Relaxed structures: AgCuCoSn

In AgCuCoSn at 10 GPa, every Sn atom was replaced by Al, Ge or In. Each began in the structure of AgCuCoSn, and the atoms and the lattice relaxed at 10 GPa within its symmetry.

AgCuCoAl (F-43m), at 10 GPa, spin-polarized, relaxed in PBEsol (VASP):
{"group": "F-43m", "cell": {"a": 5.796}, "sites": [["Ag", "4c", 0.25, 0.25, 0.25], ["Al", "4a", 0, 0, 0], ["Co", "4d", 0.25, 0.25, 0.75], ["Cu", "4b", 0, 0, 0.5]]}

AgCuCoGe (F-43m), at 10 GPa, spin-polarized, relaxed in PBEsol (VASP):
{"group": "F-43m", "cell": {"a": 5.832}, "sites": [["Ag", "4c", 0.25, 0.25, 0.25], ["Co", "4d", 0.25, 0.25, 0.75], ["Cu", "4b", 0, 0, 0.5], ["Ge", "4a", 0, 0, 0]]}

AgCuCoIn (F-43m), at 10 GPa, spin-polarized, relaxed in PBEsol (VASP):
{"group": "F-43m", "cell": {"a": 6.026}, "sites": [["Ag", "4c", 0.25, 0.25, 0.25], ["Co", "4d", 0.25, 0.25, 0.75], ["Cu", "4b", 0, 0, 0.5], ["In", "4a", 0, 0, 0]]}
